Crystal record: Au2AlPbO4 (P-6m2)

Au2AlPbO4 was modelled from AuPbO2 (P63/mmc) by making a 2 + 2 superlattice of Pb and Al (0001) planes (on the ordered crystal's own axes).

How was it computed?
The geometry is from PBE (Quantum ESPRESSO, 80 Ry cutoff) under symmetry constraints. Values from the machine-learned potential SevenNet-0 follow a separate relaxation.

Computing times, on virtual CPUs of a shared server
Method | k-points | One run
PBE (Quantum ESPRESSO) | 10×10×1 | 2.7 min on 8 CPUs
SevenNet-0 | n/a | under 1 s on 1 CPU
One run is the wall time to compute the 16-atom cell from scratch, at fixed geometry with those k-points, plus any analysis of its bands, orbitals and charges, which differs between methods.

The cell's proportions changed by 23% as it relaxed. The density of states is a broadened average over interpolated bands, and can be 20% or more from the value at the Fermi level itself.

Where are the atoms?
The crystal is hexagonal (P-6m2). Its primitive cell in extended XYZ format, in Å:
16
Lattice="3.1804 0 0 -1.5902 2.7543 0 0 0 25.8509" pbc="T T T"
O 0 1.836 1.696
O 0 1.836 13.55
O 1.59 0.918 7.599
O 1.59 0.918 20.582
O 1.59 0.918 11.789
O 1.59 0.918 24.657
O 0 1.836 5.839
O 0 1.836 17.692
Au 0 1.836 3.73
Au 0 1.836 15.658
Au 1.59 0.918 9.694
Au 1.59 0.918 22.62
Al 0 0 6.719
Al 0 0 12.669
Pb 0 0 19.138
Pb 0 0 0.25

What does the calculation predict?
Property | PBE | SevenNet-0
Formation energy (eV/atom) | −1.012 | −1.103
Volume per atom (Å³) | 14.15 | 14.21
Bulk modulus (GPa) | n/a | 137
Density of states within 0.4 eV of E_F (states/eV per atom) | 0.25 | n/a

It has no band gap in PBE, and the states at the Fermi level are mainly O p and Au d.

What is known of its stability?
At 0 K, SevenNet-0 finds no imaginary vibration in a supercell of 64 atoms.